Relaxed structures: Hf6CoGa2

Hydrostatic pressure was applied to Hf6CoGa2. The atoms and the lattice relaxed at each pressure.

Hf6CoGa2 (P-62m), relaxed in r2SCAN (VASP):
{"group": "P-62m", "cell": {"a": 7.709, "c": 3.317}, "sites": [["Co", "1a", 0, 0, 0], ["Ga", "2d", "1/3", "2/3", 0.5], ["Hf", "3f", 0, 0.5989, 0], ["Hf", "3g", 0, 0.2483, 0.5]]}

Hf6CoGa2 (P-62m), relaxed in PBEsol (VASP):
{"group": "P-62m", "cell": {"a": 7.662, "c": 3.276}, "sites": [["Co", "1a", 0, 0, 0], ["Ga", "2d", "1/3", "2/3", 0.5], ["Hf", "3f", 0, 0.5991, 0], ["Hf", "3g", 0, 0.2504, 0.5]]}

Hf6CoGa2 (P-62m), relaxed in LDA (GPAW):
{"group": "P-62m", "cell": {"a": 7.61, "c": 3.244}, "sites": [["Co", "1a", 0, 0, 0], ["Ga", "2d", "1/3", "2/3", 0.5], ["Hf", "3f", 0, 0.5991, 0], ["Hf", "3g", 0, 0.2509, 0.5]]}

Hf6CoGa2 (P-62m), relaxed in OFR2 (VASP):
{"group": "P-62m", "cell": {"a": 7.663, "c": 3.29}, "sites": [["Co", "1a", 0, 0, 0], ["Ga", "2d", "1/3", "2/3", 0.5], ["Hf", "3f", 0, 0.5989, 0], ["Hf", "3g", 0, 0.2496, 0.5]]}

Hf6CoGa2 (P-62m), at 4 GPa, relaxed in r2SCAN (VASP):
{"group": "P-62m", "cell": {"a": 7.638, "c": 3.282}, "sites": [["Co", "1a", 0, 0, 0], ["Ga", "2d", "1/3", "2/3", 0.5], ["Hf", "3f", 0, 0.5988, 0], ["Hf", "3g", 0, 0.2498, 0.5]]}

Hf6CoGa2 (P-62m), at 4 GPa, relaxed in PBEsol (VASP):
{"group": "P-62m", "cell": {"a": 7.594, "c": 3.24}, "sites": [["Co", "1a", 0, 0, 0], ["Ga", "2d", "1/3", "2/3", 0.5], ["Hf", "3f", 0, 0.599, 0], ["Hf", "3g", 0, 0.2518, 0.5]]}

Hf6CoGa2 (P-62m), at 4 GPa, relaxed in LDA (GPAW):
{"group": "P-62m", "cell": {"a": 7.546, "c": 3.21}, "sites": [["Co", "1a", 0, 0, 0], ["Ga", "2d", "1/3", "2/3", 0.5], ["Hf", "3f", 0, 0.5991, 0], ["Hf", "3g", 0, 0.2522, 0.5]]}

Hf6CoGa2 (P-62m), at 8 GPa, relaxed in r2SCAN (VASP):
{"group": "P-62m", "cell": {"a": 7.575, "c": 3.249}, "sites": [["Co", "1a", 0, 0, 0], ["Ga", "2d", "1/3", "2/3", 0.5], ["Hf", "3f", 0, 0.5988, 0], ["Hf", "3g", 0, 0.2512, 0.5]]}

Hf6CoGa2 (P-62m), at 8 GPa, relaxed in PBEsol (VASP):
{"group": "P-62m", "cell": {"a": 7.532, "c": 3.207}, "sites": [["Co", "1a", 0, 0, 0], ["Ga", "2d", "1/3", "2/3", 0.5], ["Hf", "3f", 0, 0.5989, 0], ["Hf", "3g", 0, 0.253, 0.5]]}

Hf6CoGa2 (P-62m), at 8 GPa, relaxed in LDA (GPAW):
{"group": "P-62m", "cell": {"a": 7.489, "c": 3.179}, "sites": [["Co", "1a", 0, 0, 0], ["Ga", "2d", "1/3", "2/3", 0.5], ["Hf", "3f", 0, 0.5991, 0], ["Hf", "3g", 0, 0.2534, 0.5]]}

Hf6CoGa2 (P-62m), at 12 GPa, relaxed in r2SCAN (VASP):
{"group": "P-62m", "cell": {"a": 7.518, "c": 3.218}, "sites": [["Co", "1a", 0, 0, 0], ["Ga", "2d", "1/3", "2/3", 0.5], ["Hf", "3f", 0, 0.5988, 0], ["Hf", "3g", 0, 0.2523, 0.5]]}

Hf6CoGa2 (P-62m), at 12 GPa, relaxed in PBEsol (VASP):
{"group": "P-62m", "cell": {"a": 7.477, "c": 3.177}, "sites": [["Co", "1a", 0, 0, 0], ["Ga", "2d", "1/3", "2/3", 0.5], ["Hf", "3f", 0, 0.5989, 0], ["Hf", "3g", 0, 0.254, 0.5]]}

Hf6CoGa2 (P-62m), at 12 GPa, relaxed in LDA (GPAW):
{"group": "P-62m", "cell": {"a": 7.437, "c": 3.151}, "sites": [["Co", "1a", 0, 0, 0], ["Ga", "2d", "1/3", "2/3", 0.5], ["Hf", "3f", 0, 0.5991, 0], ["Hf", "3g", 0, 0.2543, 0.5]]}

Hf6CoGa2 (P-62m), at 16 GPa, relaxed in r2SCAN (VASP):
{"group": "P-62m", "cell": {"a": 7.467, "c": 3.19}, "sites": [["Co", "1a", 0, 0, 0], ["Ga", "2d", "1/3", "2/3", 0.5], ["Hf", "3f", 0, 0.5989, 0], ["Hf", "3g", 0, 0.2534, 0.5]]}

Hf6CoGa2 (P-62m), at 16 GPa, relaxed in PBEsol (VASP):
{"group": "P-62m", "cell": {"a": 7.427, "c": 3.15}, "sites": [["Co", "1a", 0, 0, 0], ["Ga", "2d", "1/3", "2/3", 0.5], ["Hf", "3f", 0, 0.5989, 0], ["Hf", "3g", 0, 0.2548, 0.5]]}

Hf6CoGa2 (P-62m), at 16 GPa, relaxed in LDA (GPAW):
{"group": "P-62m", "cell": {"a": 7.389, "c": 3.125}, "sites": [["Co", "1a", 0, 0, 0], ["Ga", "2d", "1/3", "2/3", 0.5], ["Hf", "3f", 0, 0.5992, 0], ["Hf", "3g", 0, 0.2552, 0.5]]}

Hf6CoGa2 (P-62m), at 16 GPa, relaxed in OFR2 (VASP):
{"group": "P-62m", "cell": {"a": 7.43, "c": 3.164}, "sites": [["Co", "1a", 0, 0, 0], ["Ga", "2d", "1/3", "2/3", 0.5], ["Hf", "3f", 0, 0.5989, 0], ["Hf", "3g", 0, 0.2544, 0.5]]}
